Relaxed structures: Ni6GeSi5

In Ni6GeSi5, every Ni atom was replaced by Co or Pd. Each began in the structure of Ni6GeSi5, and the atoms and the lattice relaxed within its symmetry.

Pd6GeSi5 (Pmm2), held on the lattice of Ni6GeSi5, relaxed in PBEsol (VASP):
{"group": "Pmm2", "cell": {"a": 3.022, "b": 3.265, "c": 14.083}, "sites": [["Ge", "1d", 0.5, 0.5, 0.049], ["Pd", "1a", 0, 0, 0.117], ["Pd", "1a", 0, 0, 0.4481], ["Pd", "1a", 0, 0, 0.7792], ["Pd", "1d", 0.5, 0.5, 0.2226], ["Pd", "1d", 0.5, 0.5, 0.5524], ["Pd", "1d", 0.5, 0.5, 0.8824], ["Si", "1a", 0, 0, 0.2852], ["Si", "1a", 0, 0, 0.6167], ["Si", "1a", 0, 0, 0.9484], ["Si", "1d", 0.5, 0.5, 0.3841], ["Si", "1d", 0.5, 0.5, 0.7149]]}
